Relaxed structures: CaZrIr2

Films of CaZrIr2 with (110) faces were cut to different thicknesses. Each has the bulk's composition, and bare surfaces. The in-plane lattice was held at the bulk's, and all atoms relaxed.

CaZrIr2 (P4/mmm), relaxed in PBEsol:
{"group": "P4/mmm", "cell": {"a": 3.211, "c": 7.13}, "sites": [["Ca", "1a", 0, 0, 0], ["Ir", "2h", 0.5, 0.5, 0.2814], ["Zr", "1b", 0, 0, 0.5]]}

CaZrIr2 (P4/mmm), relaxed in r2SCAN+SOC:
{"group": "P4/mmm", "cell": {"a": 3.239, "c": 7.18}, "sites": [["Ca", "1a", 0, 0, 0], ["Ir", "2h", 0.5, 0.5, 0.282], ["Zr", "1b", 0, 0, 0.5]]}

The (110) surface of CaZrIr2 (P4/mmm), 4.5 Å film, relaxed in r2SCAN:
8
Lattice="7.1747 0 0 0 4.5804 0 0 0 15.272" pbc="T T F"
Ca 0 2.29 6.274
Zr 3.587 2.29 6.402
Ir 2.098 0 6.728
Ir 5.077 0 6.728
Ir 2.098 2.29 8.544
Ir 5.077 2.29 8.544
Zr 3.587 0 8.87
Ca 0 0 8.998

The (110) surface of CaZrIr2 (P4/mmm), 4.5 Å film, relaxed in PBEsol:
8
Lattice="7.1301 0 0 0 4.5413 0 0 0 15.272" pbc="T T F"
Ca 0 2.271 6.277
Zr 3.565 2.271 6.376
Ir 2.084 0 6.767
Ir 5.046 0 6.767
Ir 2.084 2.271 8.505
Ir 5.046 2.271 8.505
Zr 3.565 0 8.896
Ca 0 0 8.995

The (110) surface of CaZrIr2 (P4/mmm), 4.5 Å film, relaxed in r2SCAN+SOC:
8
Lattice="7.1797 0 0 0 4.5805 0 0 0 15.272" pbc="T T F"
Ca 0 2.29 6.264
Zr 3.59 2.29 6.373
Ir 2.105 0 6.758
Ir 5.074 0 6.758
Ir 2.105 2.29 8.514
Ir 5.074 2.29 8.514
Zr 3.59 0 8.899
Ca 0 0 9.008

The (110) surface of CaZrIr2 (P4/mmm), 6.8 Å film, relaxed in r2SCAN:
12
Lattice="7.1747 0 0 0 4.5804 0 0 0 17.544" pbc="T T F"
Ca 0 2.29 6.115
Zr 3.587 2.29 6.496
Ir 2.095 0 6.584
Ir 5.08 0 6.584
Ca 0 0 8.772
Zr 3.587 0 8.772
Ir 2.013 2.29 8.772
Ir 5.162 2.29 8.772
Ir 2.095 0 10.96
Ir 5.08 0 10.96
Zr 3.587 2.29 11.048
Ca 0 2.29 11.429

The (110) surface of CaZrIr2 (P4/mmm), 6.8 Å film, relaxed in PBEsol:
12
Lattice="7.1301 0 0 0 4.5413 0 0 0 17.544" pbc="T T F"
Ca 0 2.271 6.145
Zr 3.565 2.271 6.513
Ir 2.074 0 6.609
Ir 5.056 0 6.609
Ca 0 0 8.772
Zr 3.565 0 8.772
Ir 1.988 2.271 8.772
Ir 5.142 2.271 8.772
Ir 2.074 0 10.935
Ir 5.056 0 10.935
Zr 3.565 2.271 11.031
Ca 0 2.271 11.399

The (110) surface of CaZrIr2 (P4/mmm), 6.8 Å film, relaxed in r2SCAN+SOC:
12
Lattice="7.1797 0 0 0 4.5805 0 0 0 17.544" pbc="T T F"
Ca 0 2.29 6.114
Zr 3.59 2.29 6.486
Ir 2.099 0 6.587
Ir 5.081 0 6.587
Ca 0 0 8.772
Zr 3.59 0 8.772
Ir 2.017 2.29 8.772
Ir 5.163 2.29 8.772
Ir 2.099 0 10.957
Ir 5.081 0 10.957
Zr 3.59 2.29 11.058
Ca 0 2.29 11.43

The (110) surface of CaZrIr2 (P4/mmm), 9.1 Å film, relaxed in r2SCAN:
16
Lattice="7.1747 0 0 0 4.5804 0 0 0 19.8161" pbc="T T F"
Ca 0 2.29 6.105
Zr 3.587 2.29 6.463
Ir 2.115 0 6.581
Ir 5.06 0 6.581
Ca 0 0 8.7
Ir 2.02 2.29 8.707
Ir 5.155 2.29 8.707
Zr 3.587 0 8.778
Zr 3.587 2.29 11.038
Ir 2.02 0 11.109
Ir 5.155 0 11.109
Ca 0 2.29 11.116
Ir 2.115 2.29 13.235
Ir 5.06 2.29 13.235
Zr 3.587 0 13.353
Ca 0 0 13.711

The (110) surface of CaZrIr2 (P4/mmm), 9.1 Å film, relaxed in PBEsol:
16
Lattice="7.1301 0 0 0 4.5413 0 0 0 19.8161" pbc="T T F"
Ca 0 2.271 6.146
Zr 3.565 2.271 6.487
Ir 2.092 0 6.619
Ir 5.038 0 6.619
Ca 0 0 8.716
Ir 1.998 2.271 8.715
Ir 5.132 2.271 8.715
Zr 3.565 0 8.794
Zr 3.565 2.271 11.023
Ir 1.998 0 11.101
Ir 5.132 0 11.101
Ca 0 2.271 11.1
Ir 2.092 2.271 13.197
Ir 5.038 2.271 13.197
Zr 3.565 0 13.329
Ca 0 0 13.67

The (110) surface of CaZrIr2 (P4/mmm), 9.1 Å film, relaxed in r2SCAN+SOC:
16
Lattice="7.1797 0 0 0 4.5805 0 0 0 19.8161" pbc="T T F"
Ca 0 2.29 6.102
Zr 3.59 2.29 6.456
Ir 2.118 0 6.593
Ir 5.062 0 6.593
Ca 0 0 8.704
Ir 2.018 2.29 8.702
Ir 5.162 2.29 8.702
Zr 3.59 0 8.786
Zr 3.59 2.29 11.03
Ir 2.018 0 11.114
Ir 5.162 0 11.114
Ca 0 2.29 11.112
Ir 2.118 2.29 13.224
Ir 5.062 2.29 13.224
Zr 3.59 0 13.36
Ca 0 0 13.714

The (110) surface of CaZrIr2 (P4/mmm), 11.4 Å film, relaxed in r2SCAN:
20
Lattice="7.1747 0 0 0 4.5804 0 0 0 22.0881" pbc="T T F"
Ca 0 2.29 6.107
Zr 3.587 2.29 6.458
Ir 2.116 0 6.588
Ir 5.058 0 6.588
Ca 0 0 8.682
Ir 2.017 2.29 8.726
Ir 5.157 2.29 8.726
Zr 3.587 0 8.769
Ir 2.011 0 11.044
Ir 5.163 0 11.044
Ca 0 2.29 11.044
Zr 3.587 2.29 11.044
Zr 3.587 0 13.319
Ca 0 0 13.406
Ir 2.017 2.29 13.362
Ir 5.157 2.29 13.362
Ir 2.116 0 15.5
Ir 5.058 0 15.5
Zr 3.587 2.29 15.63
Ca 0 2.29 15.982

The (110) surface of CaZrIr2 (P4/mmm), 11.4 Å film, relaxed in PBEsol:
20
Lattice="7.1301 0 0 0 4.5413 0 0 0 22.0881" pbc="T T F"
Ca 0 2.271 6.157
Zr 3.565 2.271 6.498
Ir 2.09 0 6.638
Ir 5.04 0 6.638
Ca 0 0 8.707
Ir 1.996 2.271 8.744
Ir 5.134 2.271 8.744
Zr 3.565 0 8.794
Ir 1.99 0 11.044
Ir 5.14 0 11.044
Ca 0 2.271 11.044
Zr 3.565 2.271 11.044
Zr 3.565 0 13.294
Ir 1.996 2.271 13.344
Ir 5.134 2.271 13.344
Ca 0 0 13.381
Ir 2.09 0 15.45
Ir 5.04 0 15.45
Zr 3.565 2.271 15.59
Ca 0 2.271 15.931

The (110) surface of CaZrIr2 (P4/mmm), 11.4 Å film, relaxed in r2SCAN+SOC:
20
Lattice="7.1797 0 0 0 4.5805 0 0 0 22.0881" pbc="T T F"
Ca 0 2.29 6.102
Zr 3.59 2.29 6.452
Ir 2.116 0 6.601
Ir 5.064 0 6.601
Ca 0 0 8.684
Ir 2.017 2.29 8.723
Ir 5.163 2.29 8.723
Zr 3.59 0 8.776
Ir 2.009 0 11.044
Ir 5.17 0 11.044
Ca 0 2.29 11.044
Zr 3.59 2.29 11.044
Zr 3.59 0 13.312
Ca 0 0 13.405
Ir 2.017 2.29 13.366
Ir 5.163 2.29 13.366
Ir 2.116 0 15.487
Ir 5.064 0 15.487
Zr 3.59 2.29 15.636
Ca 0 2.29 15.986
